Cu2GaBSe4 (I-4)

The starting structure is that of CuGaSe2 (I-42d), with 1/2 of the Ga replaced by B in one ordered arrangement.

Method
The geometry is from LDA (GPAW, 550 eV cutoff) under symmetry constraints. Values from the machine-learned potential MACE-MPA-0 follow a separate relaxation.

Computing times, on virtual CPUs of a shared server
Method | k-points | One run
LDA (GPAW) | 7×7×7 | 2.3 min on 2 CPUs
MACE-MPA-0 | n/a | under 1 s on 1 CPU
One run is the wall time to compute the 8-atom cell from scratch, at fixed geometry with those k-points, plus any analysis of its bands, orbitals and charges, which differs between methods.

Properties
Band gap (eV): LDA gives 1.00
Formation energy (eV/atom): LDA gives −0.289, MACE-MPA-0 gives −0.288
Volume per atom (Å³): LDA gives 18.48, MACE-MPA-0 gives 20.08
Bulk modulus (GPa): LDA gives 92, MACE-MPA-0 gives 69
Harmonic-mean electron mass (m_e): LDA gives 0.108
Harmonic-mean hole mass (m_e): LDA gives 0.35
Shear modulus (GPa): LDA gives 41, MACE-MPA-0 gives 29
Highest TO phonon at Γ (cm⁻¹): LDA gives 552, MACE-MPA-0 gives 470

In LDA the gap is direct; the valence edge is mainly Cu d and Se p.

Stability
At 0 K, LDA finds no imaginary vibration at the zone centre.

Structure
data_Cu2GaBSe4
_symmetry_space_group_name_H-M 'I-4'
_symmetry_Int_Tables_number 82
_cell_length_a 5.337
_cell_length_b 5.337
_cell_length_c 10.381
_cell_angle_alpha 90
_cell_angle_beta 90
_cell_angle_gamma 90
loop_
_atom_site_label
_atom_site_fract_x
_atom_site_fract_y
_atom_site_fract_z
B1 0 0 0.5
Cu1 0 0.5 0.25
Cu2 0 0 0
Ga1 0.5 0 0.25
Se1 0.2192 0.2316 0.3873

Ga has 4 Se at 2.41 Å; Cu has 4 Se at 2.33 to 2.38 Å; B has 4 Se at 2.07 Å.